Relaxed structures: Cs2RuO2Cl4

Films of Cs2RuO2Cl4 were cut with (100) or (101) faces. Each has the bulk's composition, and bare surfaces. Indices refer to the conventional cell of the ordered crystal (I4/mmm). The in-plane lattice was held at the bulk's, and all atoms relaxed.

Cs2RuO2Cl4 (I4/mmm), relaxed in HSE06:
{"group": "I4/mmm", "cell": {"a": 7.458, "c": 9.944}, "sites": [["Cl", "8h", 0.2276, 0.2276, 0], ["Cs", "4d", 0, 0.5, 0.25], ["O", "4e", 0, 0, 0.1703], ["Ru", "2a", 0, 0, 0]]}

Cs2RuO2Cl4 (I4/mmm), relaxed in PBEsol:
{"group": "I4/mmm", "cell": {"a": 7.244, "c": 9.719}, "sites": [["Cl", "8h", 0.2337, 0.2337, 0], ["Cs", "4d", 0, 0.5, 0.25], ["O", "4e", 0, 0, 0.1765], ["Ru", "2a", 0, 0, 0]]}

Cs2RuO2Cl4 (I4/mmm), relaxed in r2SCAN+rVV10:
{"group": "I4/mmm", "cell": {"a": 7.099, "c": 9.831}, "sites": [["Cl", "8h", 0.24, 0.24, 0], ["Cs", "4d", 0, 0.5, 0.25], ["O", "4e", 0, 0, 0.1743], ["Ru", "2a", 0, 0, 0]]}

The (100) surface of Cs2RuO2Cl4 (I4/mmm), 14.5 Å film, relaxed in HSE06:
36
Lattice="7.4512 0 0 0 9.9613 0 0 0 27.2537" pbc="T T F"
Cl 2.074 4.981 6.533
Cl 5.377 4.981 6.533
Ru 3.726 4.981 8.18
Cs 0 2.658 8.285
Cs 0 7.304 8.285
O 3.726 3.311 8.441
O 3.726 6.65 8.441
Cl 1.731 0 9.91
Cl 5.72 0 9.91
Cl 1.967 4.981 9.936
Cl 5.485 4.981 9.936
O 0 1.679 11.441
O 0 8.282 11.441
Ru 0 0 11.642
Cs 3.726 2.48 11.647
Cs 3.726 7.482 11.647
Cl 1.654 0 13.325
Cl 5.797 0 13.325
Cl 2.071 4.981 13.929
Cl 5.38 4.981 13.929
Cs 0 2.501 15.607
Ru 3.726 4.981 15.612
Cs 0 7.46 15.607
O 3.726 3.302 15.813
O 3.726 6.66 15.813
Cl 1.759 0 17.318
Cl 5.692 0 17.318
Cl 1.995 4.981 17.344
Cl 5.456 4.981 17.344
O 0 1.67 18.812
O 0 8.291 18.812
Cs 3.726 2.323 18.969
Cs 3.726 7.638 18.969
Ru 0 0 19.073
Cl 1.652 0 20.721
Cl 5.8 0 20.721

The (100) surface of Cs2RuO2Cl4 (I4/mmm), 14.5 Å film, relaxed in PBEsol:
36
Lattice="7.2444 0 0 0 9.7189 0 0 0 27.2537" pbc="T T F"
Cl 1.979 4.859 6.667
Cl 5.266 4.859 6.667
Ru 3.622 4.859 8.318
Cs 0 2.581 8.397
Cs 0 7.137 8.397
O 3.622 3.166 8.578
O 3.622 6.553 8.578
Cl 1.723 0 9.985
Cl 5.521 0 9.985
Cl 1.875 4.859 10.062
Cl 5.369 4.859 10.062
O 0 1.702 11.51
O 0 8.017 11.51
Ru 0 0 11.71
Cs 3.622 2.416 11.718
Cs 3.622 7.303 11.718
Cl 1.647 0 13.394
Cl 5.598 0 13.394
Cl 1.976 4.859 13.86
Cl 5.269 4.859 13.86
Cs 0 2.443 15.535
Ru 3.622 4.859 15.544
Cs 0 7.276 15.535
O 3.622 3.157 15.744
O 3.622 6.562 15.744
Cl 1.747 0 17.192
Cl 5.497 0 17.192
Cl 1.899 4.859 17.269
Cl 5.345 4.859 17.269
O 0 1.694 18.676
O 0 8.025 18.676
Ru 0 0 18.936
Cs 3.622 2.278 18.857
Cs 3.622 7.441 18.857
Cl 1.644 0 20.587
Cl 5.601 0 20.587

The (100) surface of Cs2RuO2Cl4 (I4/mmm), 14.5 Å film, relaxed in r2SCAN:
36
Lattice="7.2928 0 0 0 9.9108 0 0 0 27.2537" pbc="T T F"
Cl 1.993 4.955 6.597
Cl 5.3 4.955 6.597
Cs 0 2.617 8.344
Ru 3.646 4.955 8.257
Cs 0 7.294 8.344
O 3.646 3.268 8.525
O 3.646 6.643 8.525
Cl 1.742 0 9.968
Cl 5.551 0 9.968
Cl 1.88 4.955 10.025
Cl 5.413 4.955 10.025
O 0 1.697 11.508
O 0 8.213 11.508
Ru 0 0 11.712
Cs 3.646 2.473 11.711
Cs 3.646 7.437 11.711
Cl 1.662 0 13.402
Cl 5.631 0 13.402
Cl 1.985 4.955 13.852
Cl 5.308 4.955 13.852
Cs 0 2.482 15.543
Ru 3.646 4.955 15.542
Cs 0 7.429 15.543
O 3.646 3.258 15.745
O 3.646 6.653 15.745
Cl 1.767 0 17.228
Cl 5.526 0 17.228
Cl 1.905 4.955 17.286
Cl 5.388 4.955 17.286
O 0 1.688 18.729
O 0 8.223 18.729
Cs 3.646 2.338 18.91
Cs 3.646 7.573 18.91
Ru 0 0 18.997
Cl 1.654 0 20.656
Cl 5.639 0 20.656

The (100) surface of Cs2RuO2Cl4 (I4/mmm), 14.5 Å film, relaxed in r2SCAN+rVV10:
36
Lattice="7.0996 0 0 0 9.8308 0 0 0 27.2537" pbc="T T F"
Cl 1.906 4.915 6.678
Cl 5.193 4.915 6.678
Ru 3.55 4.915 8.342
Cs 0 2.569 8.415
Cs 0 7.262 8.415
O 3.55 3.226 8.607
O 3.55 6.605 8.607
Cl 1.731 0 10.032
Cl 5.368 0 10.032
Cl 1.795 4.915 10.109
Cl 5.304 4.915 10.109
O 0 1.7 11.582
O 0 8.131 11.582
Ru 0 0 11.773
Cs 3.55 2.464 11.776
Cs 3.55 7.367 11.776
Cl 1.661 0 13.462
Cl 5.438 0 13.462
Cl 1.888 4.915 13.791
Cl 5.211 4.915 13.791
Cs 0 2.452 15.478
Ru 3.55 4.915 15.48
Cs 0 7.379 15.478
O 3.55 3.215 15.671
O 3.55 6.616 15.671
Cl 1.754 0 17.145
Cl 5.345 0 17.145
Cl 1.818 4.915 17.222
Cl 5.281 4.915 17.222
O 0 1.69 18.647
O 0 8.141 18.647
Cs 3.55 2.346 18.839
Cs 3.55 7.484 18.839
Ru 0 0 18.911
Cl 1.643 0 20.576
Cl 5.456 0 20.576

The (101) surface of Cs2RuO2Cl4 (I4/mmm), 11.6 Å film, relaxed in HSE06:
18
Lattice="7.2505 0.0071 0 -3.4281 6.3889 0 0 0 21.7131" pbc="T T F"
Cl 3.303 0.412 6.429
Cl 5.024 3.292 6.429
Cs 6.913 0.209 6.665
O 2.075 3.1 7.071
Ru 3.377 2.322 7.819
O 4.507 1.647 8.883
Cl 1.686 1.324 9.274
Cl 3.455 4.284 9.274
Cs -0.197 4.458 9.379
Cs 3.257 2.394 12.334
Cl -0.396 2.568 12.439
Cl 1.373 5.528 12.439
O -1.448 5.205 12.83
Ru -0.317 4.53 13.894
O 0.984 3.752 14.642
Cs 6.825 0.261 15.048
Cl 3.185 0.051 15.284
Cl 5.286 3.567 15.284

The (101) surface of Cs2RuO2Cl4 (I4/mmm), 11.6 Å film, relaxed in PBEsol:
18
Lattice="7.0608 0 0 -3.3445 6.2185 0 0 0 21.7131" pbc="T T F"
Cl 3.2 0.358 6.514
Cl 4.916 3.231 6.514
Cs 6.719 0.204 6.764
O 1.957 3.05 7.15
Ru 3.278 2.261 7.905
O 4.429 1.573 8.976
Cl 1.599 1.268 9.36
Cl 3.357 4.21 9.36
Cs -0.198 4.338 9.392
Cs 3.17 2.325 12.321
Cl -0.385 2.453 12.354
Cl 1.373 5.395 12.354
O -1.456 5.09 12.737
Ru -0.305 4.402 13.808
O 1.015 3.613 14.563
Cs 6.659 0.24 14.949
Cl 3.118 0.086 15.199
Cl 5.117 3.432 15.199

The (101) surface of Cs2RuO2Cl4 (I4/mmm), 11.6 Å film, relaxed in r2SCAN:
18
Lattice="7.1517 -0.0261 0 -3.4105 6.2862 0 0 0 21.7131" pbc="T T F"
Cl 3.204 0.37 6.458
Cl 4.933 3.263 6.458
Cs 6.769 0.202 6.699
O 1.968 3.072 7.128
Ru 3.292 2.281 7.866
O 4.443 1.593 8.929
Cl 1.604 1.274 9.34
Cl 3.379 4.245 9.34
Cs -0.224 4.382 9.378
Cs 3.21 2.329 12.335
Cl -0.393 2.467 12.373
Cl 1.383 5.438 12.373
O -1.456 5.118 12.784
Ru -0.305 4.43 13.847
O 1.019 3.639 14.585
Cs 6.779 0.197 15.014
Cl 3.193 0.055 15.255
Cl 5.205 3.422 15.255

The (101) surface of Cs2RuO2Cl4 (I4/mmm), 11.6 Å film, relaxed in r2SCAN+rVV10:
18
Lattice="7.0254 -0.0632 0 -3.3834 6.1574 0 0 0 21.7131" pbc="T T F"
Cl 3.113 0.318 6.506
Cl 4.836 3.202 6.506
Cs 6.616 0.182 6.73
O 1.876 3.014 7.176
Ru 3.2 2.223 7.918
O 4.354 1.534 8.98
Cl 1.517 1.224 9.39
Cl 3.283 4.179 9.39
Cs -0.256 4.288 9.4
Cs 3.154 2.25 12.313
Cl -0.385 2.36 12.323
Cl 1.381 5.315 12.323
O -1.456 5.005 12.734
Ru -0.302 4.316 13.795
O 1.022 3.525 14.537
Cs 6.691 0.136 14.983
Cl 3.168 0.063 15.207
Cl 5.087 3.274 15.207
